Relaxed structures: ZrSHCl

One point defect at a time was put into ZrSHCl: S vacancy; Cl interstitial. The perfect cell has 28 atoms. Its lattice was held, and the atoms relaxed.

A neutral S vacancy in ZrSHCl (R3m), 28-atom cell, relaxed in r2SCAN+D3(BJ) (VASP):
{"group": "R3", "cell": {"a": 9.247, "c": 19.138}, "sites": [["Cl", "3a", 0, 0, 0.0952], ["Cl", "9b", 0.0468, 0.8071, 0.7634], ["Cl", "9b", 0.146, 0.4301, 0.0973], ["H", "3a", 0, 0, 0.5208], ["H", "9b", 0.0449, 0.8205, 0.1939], ["H", "9b", 0.1453, 0.4289, 0.518], ["S", "9b", 0.0526, 0.8104, 0.9397], ["S", "9b", 0.139, 0.4241, 0.2732], ["Zr", "3a", 0, 0, 0.857], ["Zr", "9b", 0.046, 0.8074, 0.5247], ["Zr", "9b", 0.1421, 0.4277, 0.8534]]}

A neutral S vacancy in ZrSHCl (R3m), 28-atom cell, relaxed in rev-vdW-DF2 (VASP):
{"group": "R3", "cell": {"a": 9.248, "c": 19.094}, "sites": [["Cl", "3a", 0, 0, 0.0477], ["Cl", "9b", 0.049, 0.2363, 0.7128], ["Cl", "9b", 0.1403, 0.7134, 0.0467], ["H", "3a", 0, 0, 0.6221], ["H", "9b", 0.0502, 0.238, 0.2918], ["H", "9b", 0.1544, 0.7115, 0.6143], ["S", "9b", 0.0472, 0.2418, 0.5357], ["S", "9b", 0.1443, 0.7191, 0.8693], ["Zr", "3a", 0, 0, 0.2864], ["Zr", "9b", 0.048, 0.2404, 0.9564], ["Zr", "9b", 0.1402, 0.7119, 0.2853]]}

A neutral Cl interstitial in ZrSHCl (R3m), 28-atom cell, spin-polarized, relaxed in r2SCAN+D3(BJ) (VASP):
{"group": "R3", "cell": {"a": 9.247, "c": 19.138}, "sites": [["Cl", "3a", 0, 0, 0.4285], ["Cl", "3a", 0, 0, 0.8156], ["Cl", "9b", 0.0338, 0.6082, 0.1442], ["Cl", "9b", 0.1375, 0.4313, 0.8116], ["H", "3a", 0, 0, 0.234], ["H", "9b", 0.0545, 0.8169, 0.9091], ["H", "9b", 0.1461, 0.4323, 0.225], ["S", "3a", 0, 0, 0.9907], ["S", "9b", 0.0442, 0.8143, 0.6508], ["S", "9b", 0.1357, 0.4272, 0.986], ["Zr", "3a", 0, 0, 0.5593], ["Zr", "9b", 0.0415, 0.8072, 0.2377], ["Zr", "9b", 0.1474, 0.429, 0.5726]]}

A neutral Cl interstitial in ZrSHCl (R3m), 28-atom cell, spin-polarized, relaxed in rev-vdW-DF2 (VASP):
{"group": "R3", "cell": {"a": 9.248, "c": 19.094}, "sites": [["Cl", "3a", 0, 0, 0.0009], ["Cl", "3a", 0, 0, 0.6135], ["Cl", "9b", 0.0399, 0.2357, 0.2841], ["Cl", "9b", 0.0927, 0.7252, 0.6183], ["H", "3a", 0, 0, 0.1945], ["H", "9b", 0.0475, 0.2352, 0.8703], ["H", "9b", 0.1498, 0.7208, 0.1858], ["S", "3a", 0, 0, 0.4371], ["S", "9b", 0.0417, 0.2395, 0.1085], ["S", "9b", 0.1481, 0.7109, 0.4437], ["Zr", "3a", 0, 0, 0.8695], ["Zr", "9b", 0.0516, 0.2376, 0.5229], ["Zr", "9b", 0.1406, 0.7083, 0.8577]]}
